Crystal record: Ag3SCl (R3)

This crystal was built from Ag3SI (R3) by replacing I by Cl.

r2SCAN: meta-GGA DFT (VASP), gave the structure
HSE06@PBE: hybrid DFT (GPAW), at the r2SCAN geometry
PBEsol: plane-wave DFT (VASP), relaxed for itself
PET-MAD-S 1.6: machine-learned potential, relaxed for itself

Computing times, on virtual CPUs of a shared Intel Xeon server
Method | k-points | One run
r2SCAN (VASP) | 6×6×6 | not given
PBEsol (VASP) | 6×6×6 | not given
rSCAN (GPAW) | 6×6×6 | 3.3 min on 2 CPUs
HSE06@PBE (GPAW) | 3×3×3 | 44 s on 2 CPUs
PET-MAD-S 1.6 | n/a | under 1 s on 1 CPU
One run is the wall time to compute the 5-atom cell from scratch, at fixed geometry with those k-points, plus any analysis of its bands, orbitals and charges, which differs between methods.

The formation energy's elemental references include the S8 molecule.

Band gap (eV): r2SCAN gives 0.98, HSE06@PBE gives 1.58, PBEsol gives 0.65
Formation energy (eV/atom): r2SCAN gives −0.311, PBEsol gives −0.184, PET-MAD-S 1.6 gives −0.323
Volume per atom (Å³): r2SCAN gives 21.56, PBEsol gives 20.45, PET-MAD-S 1.6 gives 21.90
Bulk modulus (GPa): PBEsol gives 60, PET-MAD-S 1.6 gives 41
Harmonic-mean electron mass (m_e): r2SCAN gives 0.247, PBEsol gives 0.235
Harmonic-mean hole mass (m_e): r2SCAN gives 2.12

In r2SCAN the gap is indirect; the valence edge is mainly Ag d and S p; the conduction edge is mainly Ag s and Ag d.

At 0 K, r2SCAN finds no imaginary vibration at the zone centre, though PET-MAD-S 1.6 finds a vibration that is very soft or unstable.

The crystal is trigonal (R3). Its primitive cell in JSON:
{"lattice_angstrom": [[3.3096, 1.9108, 2.8412], [-3.3096, 1.9108, 2.8412], [0.0, -3.8216, 2.8412]], "species": ["S", "Ag", "Ag", "Ag", "Cl"], "fractional": [[0.5272, 0.5272, 0.5272], [0.031, 0.3644, 0.548], [0.3644, 0.548, 0.031], [0.548, 0.031, 0.3644], [0.9933, 0.9933, 0.9933]]}